Cu3V2FeO6 (C2/m)

The starting structure is Materials Project mp-1216789.

Method
VASP relaxed the atoms and the lattice in PBE+U, with PBE PAW potentials (O, V_pv, Fe_pv, Cu), a 520 eV cutoff, Gaussian smearing of 0.05 eV, U = 3.25 eV on V d, U = 5.3 eV on Fe d and 8×3×2 k-points along the computed cell's own vectors. r2SCAN was run once at that geometry, with no U, from the same starting spins. The spins are collinear and spin–orbit coupling is left out, so no moment has an orbital part. An atom's moment is the part within a sphere round it, so the atoms' moments needn't add up to the cell's. In a test, such moments on V to Ni lay typically 0.2 to 0.4 μB from measured ordered moments. In a test, a search of spin orders like the one below ended with antiparallel spins for three in four known antiferromagnets, and with parallel ones for seven in eight ferromagnets.

Computing times, on virtual CPUs of a shared Intel Xeon server
Method | k-points | Work | Runs | Total CPU time
PBE+U (VASP) | 8×3×2 | 1 cell of 24 atoms, relaxed | 9 | 19 h
r2SCAN (VASP) | 8×3×2 | 1 cell of 24 atoms, fixed geometry | 1 | 3.2 h
A total includes any relaxation, mostly from another method's geometry, and further runs for band edges, spin states, other properties or references, whose cells and meshes can differ.

The PBE+U formation energy is against the pure elements, each relaxed by the same method but with no U on V or Fe. It includes the fitted corrections of Wang et al. (2021) that the Materials Project uses: −0.687 eV for each O, −1.700 eV for each V and −2.256 eV for each Fe. In a test on known compounds, such values lay typically 0.05 eV per atom from measured enthalpies, and over 0.18 in one case of ten. It doesn't show whether the crystal is stable against other compounds.

Structure
The crystal is monoclinic (C2/m). Its 24-atom cell in POSCAR format:
Cu3V2FeO6
1.0
0 -3.0768 0
-4.5109 0 7.9202
-7.1516 0 -8.0308
O V Fe Cu
12 4 2 6
Direct
0.5 0.0129 0.3122
0 0.8448 0.4747
0.5 0.679 0.6437
0.5 0.9871 0.6878
0.5 0.321 0.3563
0 0.1552 0.5253
0 0.5129 0.8122
0.5 0.3448 0.9747
0 0.179 0.1437
0 0.4871 0.1878
0 0.821 0.8563
0.5 0.6552 0.0253
0 0.8322 0.6649
0 0.1678 0.3351
0.5 0.3322 0.1649
0.5 0.6678 0.8351
0.5 0 0.5
0 0.5 0
0 0 0
0 0.3359 0.6663
0 0.6641 0.3337
0.5 0.5 0.5
0.5 0.8359 0.1663
0.5 0.1641 0.8337

Spin moments in μB, in the same order of atoms:
PBE+U: −0.08 −0.16 −0.01 −0.08 −0.01 −0.16 0.08 0.16 0.01 0.08 0.01 0.16 1.87 1.87 −1.87 −1.87 −4.26 4.26 0.01 −0.01 −0.01 −0.01 0.01 0.01
r2SCAN: −0.10 −0.18 −0.01 −0.10 −0.01 −0.18 0.10 0.18 0.01 0.10 0.01 0.18 1.79 1.79 −1.79 −1.79 −4.07 4.07 0.01 −0.01 −0.01 −0.01 0.01 0.01

Results
Net spin moment of the 24-atom cell: PBE+U gives 0.00 μB, r2SCAN gives 0.00 μB
Formation energy: PBE+U gives −1.681 eV/atom
Volume: PBE+U gives 11.91 Å³ per atom

In PBE+U the state given has antiparallel spins that cancel, and a gap at the computed k-points. Its spins started with sizes of 3 μB on V and 5 μB on Fe. The cell was doubled to hold this order. The crystal was first relaxed from a start with parallel spins, and two other patterns of signs were then tried at that geometry. The lower lay 17 meV per atom of Fe or V below the first state, so it was relaxed in its turn and is the one given. The first had parallel spins, with a net moment of 18.00 μB for this cell. An order that wasn't tried may lie lower. The relaxation kept the symmetry of the atoms and their starting spins. Any distortions of under 0.02 Å were then averaged out.